Relaxed structures: InAs

A uniaxial stress strained InAs along [1-100]. Positive strain is tensile. The atoms and the rest of the lattice relaxed, so that the only stress is the imposed one.

InAs (P63mc), relaxed in PBEsol+D3(BJ) (GPAW):
{"group": "P6_3mc", "cell": {"a": 4.246, "c": 6.983}, "sites": [["As", "2b", "1/3", "2/3", 0.3748], ["In", "2b", "1/3", "2/3", 0.0007]]}

InAs (P63mc), -2% uniaxial strain along [1-100], relaxed in PBE (VASP):
{"group": "Cmc2_1", "cell": {"a": 4.403, "b": 7.414, "c": 7.197}, "sites": [["As", "4a", 0, 0.3288, 0.6258], ["In", "4a", 0, 0.3343, 0.9987]]}

InAs (P63mc), -1% uniaxial strain along [1-100], relaxed in PBE (VASP):
{"group": "Cmc2_1", "cell": {"a": 4.386, "b": 7.49, "c": 7.186}, "sites": [["As", "4a", 0, 0.3312, 0.6254], ["In", "4a", 0, 0.3337, 0.9991]]}

InAs (P63mc), +1% uniaxial strain along [1-100], relaxed in PBE (VASP):
{"group": "Cmc2_1", "cell": {"a": 4.351, "b": 7.641, "c": 7.164}, "sites": [["As", "4a", 0, 0.3353, 0.1247], ["In", "4a", 0, 0.333, 0.4998]]}

InAs (P63mc), +2% uniaxial strain along [1-100], relaxed in PBE (VASP):
{"group": "Cmc2_1", "cell": {"a": 4.337, "b": 7.717, "c": 7.152}, "sites": [["As", "4a", 0, 0.3371, 0.1243], ["In", "4a", 0, 0.3326, 0.5002]]}

InAs (P63mc), +2% uniaxial strain along [1-100], relaxed in PBEsol+D3(BJ) (GPAW):
{"group": "Cmc2_1", "cell": {"a": 4.212, "b": 7.502, "c": 6.957}, "sites": [["As", "4a", 0, 0.338, 0.1244], ["In", "4a", 0, 0.3322, 0.5001]]}

InAs (P63mc), +2% uniaxial strain along [1-100], other dimensions held, relaxed in PBE (VASP):
{"group": "Cmc2_1", "cell": {"a": 4.368, "b": 7.717, "c": 7.176}, "sites": [["As", "4a", 0, 0.336, 0.1243], ["In", "4a", 0, 0.3329, 0.5002]]}
